Relaxed structures: Cs2TeI6

Hydrostatic pressure was applied to Cs2TeI6. The atoms and the lattice relaxed at each pressure.

Cs2TeI6 (Fm-3m), relaxed in r2SCAN (VASP):
{"group": "Fm-3m", "cell": {"a": 11.896}, "sites": [["Cs", "8c", 0.25, 0.25, 0.25], ["I", "24e", 0, 0, 0.2486], ["Te", "4a", 0, 0, 0]]}

Cs2TeI6 (Fm-3m), relaxed in LDA (CP2K):
{"group": "Fm-3m", "cell": {"a": 11.434}, "sites": [["Cs", "8c", 0.25, 0.25, 0.25], ["I", "24e", 0, 0, 0.2568], ["Te", "4a", 0, 0, 0]]}

Cs2TeI6 (Fm-3m), at 0.5 GPa, relaxed in r2SCAN (VASP):
{"group": "Fm-3m", "cell": {"a": 11.736}, "sites": [["Cs", "8c", 0.25, 0.25, 0.25], ["I", "24e", 0, 0, 0.2512], ["Te", "4a", 0, 0, 0]]}

Cs2TeI6 (Fm-3m), at 0.5 GPa, relaxed in PBEsol (GPAW):
{"group": "Fm-3m", "cell": {"a": 11.467}, "sites": [["Cs", "8c", 0.25, 0.25, 0.25], ["I", "24e", 0, 0, 0.2549], ["Te", "4a", 0, 0, 0]]}

Cs2TeI6 (Fm-3m), at 0.5 GPa, relaxed in LDA (CP2K):
{"group": "Fm-3m", "cell": {"a": 11.335}, "sites": [["Cs", "8c", 0.25, 0.25, 0.25], ["I", "24e", 0, 0, 0.2582], ["Te", "4a", 0, 0, 0]]}

Cs2TeI6 (Fm-3m), at 1 GPa, relaxed in r2SCAN (VASP):
{"group": "Fm-3m", "cell": {"a": 11.61}, "sites": [["Cs", "8c", 0.25, 0.25, 0.25], ["I", "24e", 0, 0, 0.253], ["Te", "4a", 0, 0, 0]]}

Cs2TeI6 (Fm-3m), at 1 GPa, relaxed in PBEsol (GPAW):
{"group": "Fm-3m", "cell": {"a": 11.357}, "sites": [["Cs", "8c", 0.25, 0.25, 0.25], ["I", "24e", 0, 0, 0.2565], ["Te", "4a", 0, 0, 0]]}

Cs2TeI6 (Fm-3m), at 1 GPa, relaxed in LDA (CP2K):
{"group": "Fm-3m", "cell": {"a": 11.251}, "sites": [["Cs", "8c", 0.25, 0.25, 0.25], ["I", "24e", 0, 0, 0.2593], ["Te", "4a", 0, 0, 0]]}

Cs2TeI6 (Fm-3m), at 1.5 GPa, relaxed in r2SCAN (VASP):
{"group": "Fm-3m", "cell": {"a": 11.504}, "sites": [["Cs", "8c", 0.25, 0.25, 0.25], ["I", "24e", 0, 0, 0.2545], ["Te", "4a", 0, 0, 0]]}

Cs2TeI6 (Fm-3m), at 1.5 GPa, relaxed in PBEsol (GPAW):
{"group": "Fm-3m", "cell": {"a": 11.267}, "sites": [["Cs", "8c", 0.25, 0.25, 0.25], ["I", "24e", 0, 0, 0.2578], ["Te", "4a", 0, 0, 0]]}

Cs2TeI6 (Fm-3m), at 1.5 GPa, relaxed in LDA (CP2K):
{"group": "Fm-3m", "cell": {"a": 11.177}, "sites": [["Cs", "8c", 0.25, 0.25, 0.25], ["I", "24e", 0, 0, 0.2602], ["Te", "4a", 0, 0, 0]]}

Cs2TeI6 (Fm-3m), at 2 GPa, relaxed in r2SCAN (VASP):
{"group": "Fm-3m", "cell": {"a": 11.416}, "sites": [["Cs", "8c", 0.25, 0.25, 0.25], ["I", "24e", 0, 0, 0.2557], ["Te", "4a", 0, 0, 0]]}

Cs2TeI6 (Fm-3m), at 2 GPa, relaxed in PBEsol (GPAW):
{"group": "Fm-3m", "cell": {"a": 11.185}, "sites": [["Cs", "8c", 0.25, 0.25, 0.25], ["I", "24e", 0, 0, 0.2589], ["Te", "4a", 0, 0, 0]]}

Cs2TeI6 (Fm-3m), at 2 GPa, relaxed in LDA (CP2K):
{"group": "Fm-3m", "cell": {"a": 11.111}, "sites": [["Cs", "8c", 0.25, 0.25, 0.25], ["I", "24e", 0, 0, 0.2609], ["Te", "4a", 0, 0, 0]]}
